Computed properties of ZrCoSi (P21/m)

The starting structure is a calculated one from the Alexandria database (agm005649582).

How was it computed?
Structure relaxed by r2SCAN in our DFT code. Also run on that structure: the hybrid HSE06 (our DFT code). Relaxed separately: PBEsol (our DFT code).

Computing times, on virtual CPUs of a shared AMD EPYC server
Method | k-points | One run
r2SCAN (our DFT code) | 5×9×3 | 2.4 min on 1 CPU
r2SCAN (VASP) | 5×9×3 | not given
PBEsol (our DFT code) | 5×9×3 | 92 s on 1 CPU
r2SCAN (our DFT code, second run) | 5×9×3 | 94 s on 1 CPU
HSE06 (our DFT code) | 5×9×3 | 2.1 min on 8 CPUs
PBEsol+DMFT (w2dynamics) | 10×6×4 | not given
One run is the wall time to compute the 18-atom cell from scratch, at fixed geometry with those k-points, plus any analysis of its bands, orbitals and charges, which differs between methods. DMFT's k-points and times are for primitive cells, which can have fewer atoms, and one run covers its bands and all the iterations of its loop.

The properties listed below are for a state with no moment on Co. HSE06 tends to make a metal's bands too wide and its moments too large, so a GGA is often nearer to measurement. The density of states is a broadened average over interpolated bands, and can be 20% or more from the value at the Fermi level itself.

Where are the atoms?
{"space_group": "P21/m (No. 11)", "abc_angstrom": [6.339, 3.832, 10.857], "angles": [90, 91.06, 90], "sites": [["Si", "2e", 0.2148, 0.75, 0.0966], ["Si", "2e", 0.7162, 0.25, 0.246], ["Si", "2e", 0.2171, 0.25, 0.4335], ["Co", "2e", 0.9816, 0.25, 0.0897], ["Co", "2e", 0.1463, 0.75, 0.5425], ["Co", "2e", 0.3429, 0.25, 0.2091], ["Zr", "2e", 0.0011, 0.25, 0.6963], ["Zr", "2e", 0.4988, 0.25, 0.6336], ["Zr", "2e", 0.6708, 0.75, 0.0694]]}

What does the calculation predict?
Property | r2SCAN | HSE06 | PBEsol
Formation energy (eV/atom) | −0.782 | n/a | −0.905
Volume per atom (Å³) | 14.65 | n/a | 14.39
Bulk modulus (GPa) | n/a | n/a | 184
Density of states within 0.4 eV of E_F (states/eV per atom) | 0.65 | 0.47 | 0.72

It has no band gap in r2SCAN, and the states at the Fermi level are mainly Co d and Zr d. It has none in HSE06 either. Dynamical mean-field theory (PBEsol+DMFT in w2dynamics; U = 7.3 eV and J = 0.88 eV on Co d) describes the paramagnet at 600 K. Such results depend on U and J. The paramagnet is a Fermi liquid. It has a mass enhancement of 1.3 and no large unscreened d moment.

What is known of its stability?
At 0 K, PBEsol finds no imaginary vibration at the zone centre.